Relaxed structures from a DFT study of N on F's site in CaF2 (Fm-3m)

They can include metastable forms and reference structures, such as a clean host or a free molecule. Learned potentials proposed many of the starting structures, and made any amorphous part.

A periodic cell (Ca39F77N, charge +2), relaxed in r2SCAN:
117
Lattice="-8.1575 5.4383 8.1575 -8.1575 -8.1575 5.4383 8.1575 5.4383 8.1575" pbc="T T T"
F -1.365 -1.263 1.321
Ca -2.776 -0.093 2.808
F -3.995 -4.059 4.007
F -4.106 -1.397 4.118
F -1.363 -1.354 4.098
F -4.1 1.324 4.104
F -1.433 1.351 4.094
F 1.355 1.416 4.165
Ca -5.238 -5.46 5.179
Ca -2.713 -2.71 5.458
Ca -5.446 -0.043 5.451
Ca 0.005 -0.014 5.496
Ca -2.775 2.715 5.517
Ca 2.759 2.738 5.481
F -7.218 -5.401 6.429
F -6.756 3.939 6.7
F -8.996 -6.776 6.816
F -4.305 -4.07 6.768
F -6.795 -1.64 6.806
F -1.354 -1.362 6.827
F -4.046 -1.342 6.837
F -6.798 1.242 6.791
F -4.089 1.34 6.822
F -1.35 1.375 6.803
F 1.372 1.374 6.839
F -4.09 4.08 6.826
F -1.348 4.092 6.845
F 1.376 4.104 6.76
F 4.1 4.101 6.824
N -7.487 -6.783 6.883
Ca -8.152 -0.008 8.16
Ca -2.676 0.026 8.186
Ca -5.423 2.689 8.165
Ca 0.016 2.732 8.171
Ca -2.713 5.421 8.163
Ca -5.321 -2.596 8.268
Ca -8.275 -5.303 8.586
F -6.769 -3.965 9.442
F -4.062 -4.054 9.528
F -9.479 -1.336 9.503
F -6.756 -1.293 9.54
F -9.489 1.406 9.5
F -6.799 1.407 9.523
F -4.062 1.379 9.523
F -1.33 1.365 9.543
F -4.084 4.095 9.543
F -1.354 4.086 9.518
F 1.373 4.09 9.505
F 4.078 4.079 9.541
F -6.784 4.16 9.486
F -1.334 -1.36 9.57
F -4.023 -1.309 9.577
F 1.367 1.353 9.581
F -9.596 -3.971 9.685
Ca -10.807 0.019 10.821
Ca -0.006 5.449 10.843
Ca -2.7 -2.713 10.893
Ca 0.021 -0.014 10.897
Ca -5.428 0.057 10.907
Ca -8.156 2.749 10.877
Ca -2.717 2.737 10.853
Ca 2.714 2.731 10.864
Ca -8.139 -2.627 10.951
Ca -5.42 5.389 10.964
F -12.14 -1.402 12.149
F -9.495 1.385 12.235
F -6.792 1.403 12.241
F -4.062 1.401 12.245
F -1.347 1.361 12.24
F -1.388 4.095 12.218
F 1.328 4.079 12.224
F -4.094 6.804 12.227
F -1.386 6.782 12.2
F 1.364 6.761 12.218
F -1.329 -1.387 12.332
F -9.494 -1.326 12.255
F -6.77 -1.311 12.266
F -4.054 -1.322 12.26
F -6.81 4.103 12.253
F -4.085 4.078 12.256
F 1.397 1.379 12.354
Ca -2.734 0.078 13.546
Ca -0.088 2.781 13.516
Ca -0.001 8.074 13.519
Ca -5.411 -2.703 13.596
Ca -8.155 0.034 13.61
Ca -5.445 2.728 13.63
Ca -2.732 5.449 13.605
F -12.461 -1.358 14.923
F -9.574 -1.342 14.947
F -1.355 4.071 14.935
F -1.351 6.768 14.947
F -1.378 9.424 14.863
F -6.751 -1.353 14.952
F -3.838 -1.357 14.973
F -9.596 1.356 14.958
F -6.803 1.36 14.965
F -4.046 1.362 14.952
F -6.801 4.08 14.979
F -4.079 4.089 14.966
F -4.074 6.811 14.955
F -1.265 1.336 15.062
Ca 0.037 10.64 16.066
Ca -10.921 -0.002 16.314
Ca -5.416 -0.016 16.312
Ca -8.162 2.706 16.334
Ca -2.727 2.752 16.321
Ca -5.436 5.438 16.332
Ca -2.72 8.144 16.314
F -6.793 1.331 17.643
F -9.528 1.344 17.652
F -4.066 1.324 17.661
F -6.787 4.067 17.7
F -4.06 4.076 17.662
F -4.07 6.803 17.661
Ca -5.407 2.671 18.972
F -6.724 4.006 20.403

A periodic cell (Ca20F39N, charge +2), relaxed in r2SCAN:
60
Lattice="-2.7192 5.4383 8.1575 8.1575 5.4383 2.7192 -8.1575 5.4383 -2.7192" pbc="T T T"
F -6.567 5.299 -1.515
F -4.158 4.122 -1.284
N -6.421 6.772 -1.326
F -4.921 6.847 -1.283
Ca -2.672 2.681 -0.008
Ca -2.619 8.223 0.06
Ca -5.281 5.285 0.415
F 1.387 4.065 1.297
F -3.942 6.787 1.321
F -3.986 9.511 1.321
F -1.094 9.496 1.302
F -1.314 4.055 1.382
F -6.743 6.741 1.404
F -1.328 6.768 1.377
F 1.395 6.967 1.37
F -3.952 3.936 1.49
Ca 2.761 5.405 2.69
Ca -5.386 8.143 2.686
Ca -2.628 10.861 2.67
Ca 0.014 2.761 2.786
Ca -2.643 5.373 2.783
Ca -0.049 8.012 2.813
F -4.069 6.746 4.003
F 4.164 6.739 4.043
F 7.011 6.789 4.011
F 1.37 9.372 3.97
F -4.041 9.483 4.011
F -1.341 9.481 4.021
F -1.34 12.238 4.031
F 1.418 4.047 4.065
F -1.348 6.728 4.128
F 1.395 6.702 4.133
F -6.762 9.465 4.073
F -4.028 12.139 4.075
F -1.323 4.04 4.174
F -9.517 9.471 4.207
Ca -2.746 8.154 5.363
Ca -5.377 10.752 5.366
Ca -0.034 10.895 5.367
Ca -2.736 13.536 5.429
Ca 0.032 5.389 5.492
Ca 2.78 8.021 5.463
F 1.389 9.535 6.608
F -4.152 6.82 6.664
F -1.375 6.825 6.743
F -1.436 9.591 6.682
F 4.092 9.446 6.803
F -4.095 9.489 6.789
F -4.297 12.199 6.801
F -1.401 12.222 6.792
F 1.357 12.205 6.751
F 1.383 6.78 6.941
Ca -2.868 5.472 7.867
Ca -0.032 8.355 7.879
Ca 2.701 10.839 8.059
Ca -2.751 10.879 8.145
Ca 0.093 13.51 8.086
F 1.386 9.392 9.422
F 4.042 9.476 9.439
F 1.377 12.189 9.487

A periodic cell (Ca39F77N, charge +2), relaxed in r2SCAN:
117
Lattice="-8.1575 5.4383 8.1575 -8.1575 -8.1575 5.4383 8.1575 5.4383 8.1575" pbc="T T T"
Ca -2.676 0.005 2.702
F -4.075 -4.004 3.987
F -1.373 -1.371 4.08
F -4.061 -1.344 4.056
F -4.052 1.349 4.06
F -1.33 1.351 4.053
F 1.385 1.34 4.178
Ca -5.49 -5.242 5.171
Ca -5.432 -0.023 5.408
Ca -2.706 2.7 5.408
Ca -2.728 -2.716 5.453
Ca -0.02 -0.008 5.474
Ca 2.719 2.759 5.483
F -9.33 -6.786 6.746
F -4.077 -4.193 6.739
F -6.798 -4.178 6.751
F -6.805 -1.39 6.792
F -4.091 -1.404 6.784
F -1.362 -1.368 6.795
F -6.755 1.337 6.812
F -4.06 1.337 6.767
F -1.359 1.353 6.78
F 1.371 1.358 6.814
F -4.081 4.062 6.795
F -1.362 4.06 6.781
F 1.355 4.097 6.79
F 4.066 4.102 6.8
N -6.398 -6.859 6.851
F -6.822 4.059 6.924
Ca -5.458 -2.721 8.133
Ca -2.723 -0.01 8.137
Ca -5.348 2.662 8.087
Ca 0.007 2.722 8.137
Ca -2.691 5.349 8.093
Ca -8.173 -5.385 8.232
Ca -8.143 0.013 8.171
F -6.563 5.27 9.332
F -9.512 -4.071 9.534
F -4.1 -4.056 9.497
F -6.794 -4.049 9.509
F -9.517 -1.351 9.532
F -6.795 -1.283 9.516
F -4.117 -1.335 9.488
F -1.375 -1.345 9.484
F -9.53 1.339 9.547
F -4.078 1.382 9.503
F -1.384 1.382 9.489
F 1.365 1.383 9.484
F -6.798 1.628 9.539
F -9.315 4.067 9.469
F -1.387 4.078 9.506
F 1.354 4.109 9.492
F 4.163 4.104 9.487
F -4.175 4.156 9.622
Ca -2.792 -2.678 10.832
Ca -0.036 0.053 10.794
Ca 2.73 2.795 10.797
Ca -8.149 -2.693 10.882
Ca -10.891 -0.019 10.872
Ca -5.449 0.03 10.889
Ca -2.709 2.706 10.893
Ca -0.02 5.435 10.887
Ca -8.279 2.618 10.983
Ca -5.325 5.33 11.325
F -1.453 -1.291 12.145
F 1.306 1.458 12.131
F -6.816 -1.347 12.246
F -4.111 -1.33 12.232
F -4.105 1.364 12.242
F -1.373 1.374 12.236
F -6.829 3.982 12.172
F -1.358 4.098 12.24
F 1.359 4.095 12.219
F -3.99 6.828 12.232
F 1.367 6.796 12.246
F -9.537 -1.392 12.253
F -9.571 1.307 12.291
F -6.843 1.325 12.276
F -1.326 6.831 12.253
F -12.255 -1.351 12.355
F -3.998 4 12.408
Ca -0.202 -2.684 13.327
Ca -5.44 -2.69 13.593
Ca -8.194 -0.033 13.633
Ca -2.728 0.041 13.599
Ca -0.026 2.734 13.591
Ca 0.03 8.142 13.603
Ca -5.446 2.646 13.674
Ca -2.642 5.447 13.669
F -6.792 4.068 14.926
F -4.062 6.8 14.927
F -1.433 9.506 14.871
F -9.784 -1.367 14.974
F -6.859 -1.362 14.973
F -4.031 -1.352 14.954
F -13.049 -1.349 15
F -6.808 1.332 15.003
F -4.078 1.35 14.986
F -9.504 1.366 14.98
F -1.36 1.365 14.985
F -4.07 4.082 15.017
F -1.339 4.085 14.983
F -1.311 6.811 14.988
Ca -5.437 -0.018 16.34
Ca -8.149 2.727 16.326
Ca -2.722 2.725 16.346
Ca -5.433 5.443 16.318
Ca -2.717 8.141 16.299
Ca -10.811 0.111 16.401
F -4.078 6.802 17.641
F -9.5 1.401 17.699
F -6.791 1.366 17.736
F -4.086 1.358 17.698
F -6.803 4.088 17.658
F -4.092 4.071 17.741
Ca -5.449 2.724 19.042
F -6.866 4.12 20.334

A periodic cell (Ca39F77N, charge +4), relaxed in r2SCAN:
117
Lattice="-8.1575 5.4383 8.1575 -8.1575 -8.1575 5.4383 8.1575 5.4383 8.1575" pbc="T T T"
F -1.346 -1.355 1.347
Ca -2.719 -0.02 2.716
F 1.224 1.226 2.742
F -3.93 -3.927 3.859
F -1.357 -1.352 4.089
F -4.084 -1.341 4.063
F -4.031 1.347 4.083
F -1.264 1.352 4.189
Ca -5.222 -5.229 4.907
Ca -2.695 -2.693 5.41
Ca -5.435 -0.041 5.404
Ca -2.794 2.678 5.511
Ca 2.81 2.824 5.474
Ca -0.12 -0.128 5.607
F 1.355 1.373 6.504
F -6.935 -5.409 6.643
F -4.308 -4.299 6.737
F -1.28 4.011 6.736
F 1.405 4.122 6.692
F -9.325 -6.758 6.838
N -6.801 -6.808 6.782
F -6.796 -1.67 6.762
F -4.075 -1.43 6.797
F -6.781 1.261 6.782
F -4.109 1.308 6.813
F -1.389 1.326 6.845
F -6.812 4.031 6.813
F -4.08 4.057 6.826
F 4.095 4.12 6.796
F -1.414 -1.422 6.864
Ca -2.553 5.309 8.019
Ca -8.131 -0.007 8.14
Ca -5.444 2.679 8.128
Ca 0.053 2.704 8.096
Ca -5.348 -2.653 8.226
Ca -2.732 0 8.195
Ca -8.656 -5.214 8.361
F -6.828 -4.279 9.273
F 1.372 4.124 9.424
F -4.066 -4.045 9.512
F -6.756 -1.384 9.502
F -1.35 -1.35 9.546
F -9.471 -1.33 9.467
F -4.073 -1.32 9.541
F -1.315 1.343 9.503
F -9.471 1.387 9.489
F -6.79 1.421 9.522
F -4.069 1.426 9.523
F 1.38 1.374 9.467
F -1.29 4.046 9.451
F 4.111 4.125 9.48
F -3.957 4.171 9.51
F -6.746 4.25 9.56
F -9.7 -3.913 9.652
Ca 2.724 2.839 10.75
Ca -10.763 0.023 10.785
Ca -2.627 2.657 10.838
Ca -0.022 5.482 10.808
Ca -8.121 -2.652 10.883
Ca -2.71 -2.674 10.887
Ca -0.006 0.006 10.853
Ca -5.433 0.054 10.901
Ca -8.174 2.723 10.885
Ca -5.22 4.934 11.098
F -4.309 6.773 12.006
F -1.388 4.161 12.144
F -9.459 -1.364 12.205
F -6.785 -1.296 12.229
F -4.052 -1.328 12.23
F -4.065 1.348 12.247
F -9.488 1.364 12.235
F -1.333 1.357 12.224
F 1.337 4.126 12.156
F -1.436 6.826 12.221
F 1.35 6.781 12.219
F -12.11 -1.377 12.32
F -1.33 -1.363 12.254
F -6.788 1.446 12.258
F 1.358 1.465 12.255
F -3.933 3.897 12.406
F -6.805 4.179 12.369
Ca -0.113 2.877 13.44
Ca -5.42 -2.652 13.575
Ca -8.167 0.036 13.595
Ca -2.72 0.02 13.567
Ca -2.694 5.463 13.632
Ca 0.011 8.102 13.573
Ca -5.436 2.645 13.722
F -13.554 -1.497 14.812
F -9.814 -1.362 14.935
F -6.851 -1.332 14.932
F -1.273 1.48 14.93
F -1.371 4.124 14.916
F -4.081 6.833 14.86
F -1.402 9.46 14.887
F -4.01 -1.336 14.963
F -6.816 1.343 15.002
F -9.588 1.359 14.962
F -4.016 1.36 14.995
F -6.822 4.068 15.048
F -4.11 4.128 14.997
F -1.346 6.789 14.957
Ca -0.131 10.721 16.17
Ca -5.435 -0.02 16.336
Ca -2.795 2.829 16.331
Ca -5.439 5.453 16.314
Ca -2.723 8.144 16.295
Ca -10.834 0.093 16.385
Ca -8.149 2.701 16.383
F -4.073 6.808 17.597
F -6.799 1.346 17.71
F -9.518 1.37 17.694
F -4.109 1.353 17.689
F -4.085 4.115 17.747
F -6.774 4.088 17.774
Ca -5.429 2.673 19.034
F -6.744 4.095 20.576

A periodic cell (Ca39F77N, charge +1, atomic moments summing to 0.7 μB), relaxed in r2SCAN:
117
Lattice="-8.1575 5.4383 8.1575 -8.1575 -8.1575 5.4383 8.1575 5.4383 8.1575" pbc="T T T"
F -1.364 -1.36 1.347
Ca -2.696 0.007 2.718
F -4.051 -3.982 3.984
F -1.368 -1.356 4.074
F -4.08 -1.326 4.069
F 1.343 1.323 4.082
F -4.074 1.362 4.074
F -1.358 1.377 4.076
Ca -5.481 -5.201 5.211
Ca -2.71 -2.7 5.437
Ca -5.444 0.009 5.434
Ca -2.733 2.707 5.431
Ca 2.718 2.71 5.434
Ca -0.025 -0.009 5.472
F -9.302 -6.795 6.797
F -4.071 -4.157 6.753
F -6.816 -4.057 6.759
F -6.803 -1.353 6.792
F -4.084 -1.384 6.787
F -1.369 -1.362 6.808
F -6.795 1.372 6.809
F -4.088 1.359 6.807
F -1.374 1.357 6.798
F 1.36 1.353 6.784
F -6.781 4.084 6.814
F -4.086 4.075 6.81
F -1.356 4.06 6.779
F 1.365 4.072 6.779
F 4.075 4.075 6.787
Ca -5.439 -2.711 8.141
Ca 0.009 2.712 8.142
Ca -2.687 5.361 8.09
Ca -8.167 -5.374 8.211
Ca -8.151 0.001 8.162
Ca -2.737 0 8.159
Ca -5.442 2.713 8.179
F -9.511 -4.068 9.529
F -6.783 -4.081 9.505
F -4.088 -4.073 9.512
F -9.511 -1.357 9.526
F -6.793 -1.37 9.512
F -4.088 -1.356 9.514
F -1.373 -1.353 9.519
F -9.522 1.358 9.519
F -6.801 1.355 9.533
F -4.083 1.387 9.528
F -1.371 1.364 9.509
F 1.359 1.369 9.487
F -1.356 4.075 9.498
F 1.344 4.107 9.492
F 4.089 4.107 9.491
F -6.814 4.061 9.559
F -4.068 4.152 9.568
Ca -0.027 0.011 10.848
Ca 2.713 2.792 10.811
Ca -8.142 -2.711 10.88
Ca -2.731 -2.705 10.884
Ca -10.868 0.005 10.862
Ca -5.44 -0.004 10.888
Ca -8.182 2.688 10.887
Ca -2.708 2.7 10.888
Ca -0.025 5.443 10.876
Ca -5.481 5.201 11.11
F 1.304 1.465 12.139
F -9.516 -1.38 12.24
F -6.806 -1.362 12.245
F -4.074 -1.363 12.245
F -1.36 -1.374 12.246
F -1.364 1.358 12.244
F -1.373 4.096 12.226
F 1.349 4.115 12.222
F -4.069 6.755 12.156
F -1.357 6.822 12.239
F 1.35 6.806 12.236
F -12.226 -1.317 12.325
F -9.529 1.345 12.256
F -6.809 1.325 12.256
F -4.079 1.332 12.253
F -6.856 3.976 12.342
F -4.052 3.987 12.335
Ca -5.443 -2.706 13.583
Ca -8.181 -0.006 13.605
Ca -2.695 0.002 13.602
Ca -0.028 2.756 13.589
Ca -2.707 5.434 13.618
Ca 0.013 8.153 13.604
Ca -5.44 2.65 13.668
F -4.08 6.794 14.912
F -1.357 9.51 14.948
N -14.385 -1.359 14.96
F -12.888 -1.362 14.954
F -9.754 -1.359 14.962
F -6.852 -1.357 14.961
F -4.032 -1.358 14.957
F -6.811 1.333 14.988
F -4.067 1.336 14.985
F -9.514 1.361 14.979
F -1.363 1.364 14.977
F -6.8 4.07 14.988
F -4.081 4.072 14.996
F -1.363 4.082 14.961
F -1.356 6.796 14.958
Ca -5.437 -0.009 16.335
Ca -8.153 2.73 16.333
Ca -2.727 2.726 16.337
Ca -5.438 5.438 16.318
Ca -2.724 8.152 16.3
Ca -0.008 10.813 16.264
Ca -10.848 0.081 16.391
F -4.083 6.809 17.642
F -9.514 1.379 17.7
F -6.793 1.369 17.695
F -4.082 1.367 17.695
F -6.799 4.086 17.696
F -4.08 4.085 17.721
Ca -5.438 2.731 19.043
F -6.816 4.116 20.393

A periodic cell (Ca39F77N, charge +1, atomic moments summing to 0.7 μB), relaxed in r2SCAN:
117
Lattice="-8.1575 5.4383 8.1575 -8.1575 -8.1575 5.4383 8.1575 5.4383 8.1575" pbc="T T T"
F -1.462 -1.464 1.414
Ca -2.75 -0.004 2.742
F 1.361 1.356 3.832
F -3.978 -3.979 4.029
F -4.079 -1.337 4.089
F -1.327 -1.332 4.078
F -4.078 1.364 4.083
F -1.352 1.379 4.084
F -6.806 -6.791 4.595
Ca -2.652 -2.654 5.447
Ca -5.443 0.007 5.439
Ca 0.015 0.011 5.425
Ca -2.716 2.713 5.447
Ca 2.712 2.719 5.406
Ca -5.197 -5.196 5.456
N -6.79 -6.802 6.094
F 1.36 1.36 6.723
F -6.753 -4.08 6.806
F -3.976 -3.976 6.848
F -6.794 -1.358 6.795
F -4.07 -1.326 6.794
F -1.328 -1.334 6.807
F -6.806 1.386 6.799
F -4.094 1.383 6.801
F -1.359 1.363 6.788
F -6.846 4.142 6.796
F -4.086 4.089 6.811
F -1.377 4.095 6.79
F 1.347 4.075 6.78
F 4.04 4.059 6.784
Ca -2.73 0.021 8.145
Ca -0.013 2.736 8.124
Ca -8.217 -5.372 8.167
Ca -5.436 -2.683 8.18
Ca -8.156 -0.005 8.158
Ca -5.455 2.72 8.163
F -9.526 -4.068 9.51
F -6.814 -4.076 9.51
F -4.085 -4.084 9.512
F -9.519 -1.368 9.513
F -6.794 -1.351 9.524
F -4.075 -1.347 9.518
F -1.365 -1.341 9.511
F -9.522 1.334 9.514
F -6.802 1.366 9.524
F -4.087 1.374 9.518
F -1.375 1.379 9.507
F 1.332 1.358 9.476
F -4.085 4.087 9.507
F -1.373 4.085 9.506
F 1.343 4.071 9.504
F 4.051 4.07 9.502
F -6.837 4.082 9.552
Ca -0.069 0.066 10.839
Ca -8.161 -2.708 10.882
Ca -2.745 -2.731 10.858
Ca -10.855 -0.001 10.859
Ca -5.433 0.007 10.885
Ca -8.155 2.685 10.905
Ca -2.719 2.718 10.874
Ca 2.718 2.739 10.853
Ca -5.371 5.372 10.896
Ca -0.003 5.429 10.869
F -9.538 -1.352 12.239
F -6.799 -1.355 12.237
F -4.054 -1.371 12.231
F -1.301 -1.409 12.223
F -12.298 -1.316 12.226
F -1.35 1.35 12.236
F 1.404 1.296 12.21
F -4.064 1.351 12.244
F -4.066 4.057 12.237
F -1.353 4.064 12.232
F 1.364 4.051 12.227
F -4.076 6.778 12.241
F -1.36 6.787 12.241
F 1.356 6.782 12.232
F -9.493 1.359 12.257
F -6.781 1.359 12.252
F -6.77 4.077 12.275
Ca -10.873 -2.704 13.598
Ca -5.446 -2.724 13.582
Ca -8.149 -0.002 13.612
Ca -2.72 -0.019 13.593
Ca -5.424 2.7 13.624
Ca 0.016 2.719 13.591
Ca -2.71 5.416 13.604
Ca -0.002 8.13 13.58
F -1.35 1.347 14.934
F -4.109 6.767 14.946
F -1.462 9.414 14.914
F -9.523 -1.353 14.961
F -6.794 -1.37 14.955
F -4.069 -1.375 14.95
F -1.348 -1.402 14.974
F -12.239 -1.315 14.977
F -4.057 1.339 14.96
F -9.482 1.375 14.971
F -6.784 1.358 14.972
F -6.797 4.074 15.026
F -4.078 4.069 14.961
F -1.346 4.055 14.95
F -1.369 6.763 14.96
Ca -10.841 0.009 16.34
Ca -5.434 -0.019 16.305
Ca -8.148 2.717 16.342
Ca -2.716 2.72 16.3
Ca -5.451 5.421 16.321
Ca -2.789 8.089 16.307
Ca -0.24 10.633 16.341
F -6.778 1.35 17.678
F -4.064 1.342 17.673
F -9.504 1.369 17.685
F -4.081 4.054 17.667
F -4.115 6.762 17.675
F -6.796 4.076 17.904
Ca -5.37 2.645 19.006

A periodic cell (Ca20F39N, charge +1, atomic moments summing to 0.7 μB), relaxed in r2SCAN:
60
Lattice="-2.7192 5.4383 8.1575 8.1575 5.4383 2.7192 -8.1575 5.4383 -2.7192" pbc="T T T"
N -6.799 5.62 -1.364
F -4.107 4.102 -1.309
F -4.162 6.861 -1.304
Ca -2.719 2.746 0.002
Ca 0.002 5.453 0.015
Ca -2.732 8.184 0.008
Ca -5.176 5.452 0.269
F -6.743 6.872 1.269
F -1.341 9.54 1.318
F -4.085 9.553 1.339
F 1.353 3.892 1.362
F -1.339 4.133 1.401
F -1.34 6.821 1.397
F 1.352 6.851 1.363
F 1.358 9.573 1.369
F -3.964 4.032 1.477
F -3.974 6.876 1.474
Ca 2.703 5.455 2.712
Ca -5.426 8.232 2.724
Ca -2.71 10.901 2.691
Ca -0.066 2.789 2.794
Ca -2.673 5.47 2.809
Ca -0.041 8.134 2.779
F 6.874 6.861 4.031
F 1.408 9.53 4.046
F 1.331 4.137 4.103
F -4.086 6.845 4.082
F 1.348 6.812 4.1
F 4.097 6.796 4.051
F -9.58 9.529 4.122
F -6.812 9.534 4.11
F -1.361 9.54 4.054
F -4.085 9.574 4.079
F -4.084 12.238 4.082
F -1.37 12.252 4.061
F -1.369 4.095 4.152
F -1.356 6.827 4.164
Ca 2.74 8.134 5.441
Ca -2.744 8.232 5.438
Ca 0.005 10.904 5.373
Ca -2.753 13.575 5.442
Ca -0.018 5.464 5.509
Ca -5.462 10.898 5.47
F -4.199 6.876 6.69
F 1.355 9.532 6.73
F 1.342 12.264 6.718
F 1.357 6.812 6.822
F 4.07 9.538 6.801
F -4.085 9.552 6.824
F -1.342 9.577 6.78
F -4.108 12.235 6.832
F -1.36 12.249 6.783
F -1.429 6.869 6.888
Ca 0.051 8.221 8.088
Ca 2.658 10.909 8.074
Ca 0.026 13.574 8.108
F 3.947 9.47 9.406
F 1.322 9.57 9.48
F 1.325 12.259 9.484
Ca 5.161 10.89 10.613

A periodic cell (Ca20F39N, atomic moments summing to 1.3 μB), relaxed in r2SCAN:
60
Lattice="-2.7192 5.4383 8.1575 8.1575 5.4383 2.7192 -8.1575 5.4383 -2.7192" pbc="T T T"
N -6.8 6.799 -1.361
Ca -2.731 2.709 -0.006
Ca -5.359 5.419 0.014
Ca -2.713 8.145 0.007
F -6.801 6.796 1.315
F 1.357 4.039 1.359
F -4.057 4.065 1.373
F -1.369 4.088 1.358
F 4.084 4.091 1.361
F -4.07 6.796 1.375
F -1.349 6.794 1.371
F 1.359 6.798 1.359
F -4.097 9.511 1.354
F -1.375 9.504 1.365
F 1.357 9.548 1.36
Ca -0.089 2.737 2.737
Ca -2.716 5.448 2.732
Ca 2.697 5.422 2.717
Ca 8.075 5.419 2.707
Ca -5.455 8.161 2.703
Ca 0.004 8.165 2.724
Ca -2.745 10.864 2.72
F -1.386 4.093 4.101
F 1.324 4.079 4.082
F -4.082 6.806 4.079
F -1.361 6.803 4.1
F 1.342 6.794 4.077
F 4.027 6.786 4.069
F 6.679 6.79 4.079
F -9.543 9.516 4.087
F -6.803 9.515 4.081
F -4.083 9.503 4.079
F -1.361 9.517 4.077
F 1.38 9.516 4.071
F -4.082 12.232 4.079
F -1.381 12.231 4.088
Ca 2.722 8.152 5.43
Ca -5.419 10.864 5.439
Ca 0.003 10.879 5.416
Ca -2.728 13.589 5.447
Ca -0.008 5.44 5.46
Ca -2.708 8.16 5.45
F -4.092 6.796 6.782
F -1.363 6.798 6.84
F 1.375 6.793 6.789
F -6.788 9.502 6.793
F -4.065 9.509 6.8
F -1.331 9.518 6.794
F 1.379 9.532 6.774
F 4.076 9.518 6.798
F -6.684 12.229 6.796
F -4.032 12.223 6.808
F -1.345 12.232 6.8
F 1.355 12.242 6.778
Ca 0.084 8.175 8.139
Ca 2.711 10.886 8.142
Ca -2.703 10.86 8.162
Ca -0.01 13.605 8.154
F 4.051 9.504 9.504
F 1.344 12.232 9.506

A periodic cell (Ca20F39N, charge +4), relaxed in HSE06:
60
Lattice="-2.7192 5.4383 8.1575 8.1575 5.4383 2.7192 -8.1575 5.4383 -2.7192" pbc="T T T"
F -4.327 6.758 -1.366
N -7.05 6.938 -1.135
Ca -2.673 2.764 -0.142
Ca -5.181 5.13 -0.017
Ca -0.165 5.584 -0.049
Ca -2.899 8.172 0.018
F -6.927 6.808 0.216
F 1.392 9.55 1.311
F -0.245 1.398 1.432
F 1.288 2.832 1.437
F -3.88 4.04 1.357
F -1.213 4.066 1.377
F 3.828 4.102 1.363
F 1.325 6.599 1.375
F -4.37 6.785 1.398
F -1.505 6.904 1.397
F -4.106 9.54 1.426
F -1.359 9.69 1.364
Ca 0.002 8.197 2.745
Ca -2.849 5.635 2.798
Ca 2.882 5.602 2.813
Ca -5.383 8.283 2.854
Ca -2.756 10.758 2.853
Ca -0.442 3.204 3.18
F 1.333 4.106 4.004
F -9.496 9.353 4.003
F -6.826 9.565 4.047
F -1.29 12.28 4.019
F 4.471 6.799 4.057
F 1.503 6.914 4.059
F 1.395 9.713 4.056
F -4.036 12.216 4.057
F -4.11 6.879 4.208
F -1.289 6.912 4.168
F -4.058 9.508 4.174
F -1.363 9.517 4.184
F -1.646 4.406 4.322
Ca 2.851 8.207 5.406
Ca -5.441 10.861 5.408
Ca 0.039 5.565 5.509
Ca -2.896 13.556 5.462
Ca -2.684 8.141 5.564
Ca -0.123 10.781 5.554
F 1.287 12.277 6.518
F 1.509 6.815 6.711
F -6.729 9.424 6.695
F 1.426 9.576 6.708
F -4.043 9.544 6.804
F 4.029 9.559 6.775
F -1.497 12.191 6.75
F -4.28 12.258 6.818
F -4.023 6.731 6.983
F -1.284 6.726 7.045
F -1.342 9.496 7.071
Ca 0.302 8.171 7.914
Ca -2.743 15.959 7.881
Ca 2.687 10.901 8.115
Ca -0.012 13.519 8.065
F 1.378 12.254 9.435
F 3.88 9.434 9.463

A periodic cell (Ca20F39N, charge +3, net moment 1 μB), relaxed in HSE06:
60
Lattice="-2.7192 5.4383 8.1575 8.1575 5.4383 2.7192 -8.1575 5.4383 -2.7192" pbc="T T T"
F -4.27 6.725 -1.388
N -6.872 6.844 -1.179
Ca -2.579 2.671 -0.044
Ca -5.116 5.092 0.009
Ca -2.86 8.187 0.026
F -6.928 6.716 0.159
F 1.28 2.739 1.379
F -3.831 4.013 1.397
F 3.823 4.071 1.361
F -1.212 4.246 1.393
F 1.321 6.626 1.391
F -4.342 6.783 1.371
F -1.493 6.911 1.389
F 1.429 9.549 1.373
F -4.091 9.564 1.399
F -1.361 9.551 1.387
Ca 0.012 8.185 2.748
Ca -2.786 5.609 2.788
Ca 2.814 5.567 2.802
Ca -5.37 8.301 2.808
Ca -2.659 10.874 2.77
Ca -0.507 2.996 2.99
F 1.279 3.982 3.928
F -6.814 9.558 4.043
F 4.233 6.809 4.058
F -4.09 6.906 4.126
F 1.426 6.861 4.086
F 6.99 6.873 4.148
F -9.557 9.487 4.108
F -4.016 9.56 4.113
F 1.451 9.683 4.096
F -3.979 12.268 4.075
F -1.315 6.88 4.157
F -1.317 9.532 4.172
F -1.269 12.26 4.214
F -1.569 4.292 4.268
Ca 2.858 8.179 5.409
Ca -5.388 10.853 5.402
Ca 0.004 5.497 5.484
Ca -2.677 8.177 5.515
Ca -2.847 13.633 5.523
Ca -0.098 10.807 5.578
F 1.322 12.289 6.541
F 1.523 6.783 6.71
F -6.653 9.392 6.725
F 1.451 9.572 6.724
F -4.018 6.761 6.802
F -4.011 9.54 6.813
F 4.051 9.58 6.8
F -4.25 12.287 6.805
F -1.445 12.261 6.829
F -1.277 6.787 6.992
F -1.31 9.541 7.071
Ca 0.313 8.157 7.9
Ca 2.713 10.94 8.104
Ca -2.868 11.055 8.104
Ca -0.001 13.57 8.104
Ca -2.812 16.159 8.063
F 3.897 9.514 9.525
F 1.375 12.225 9.451
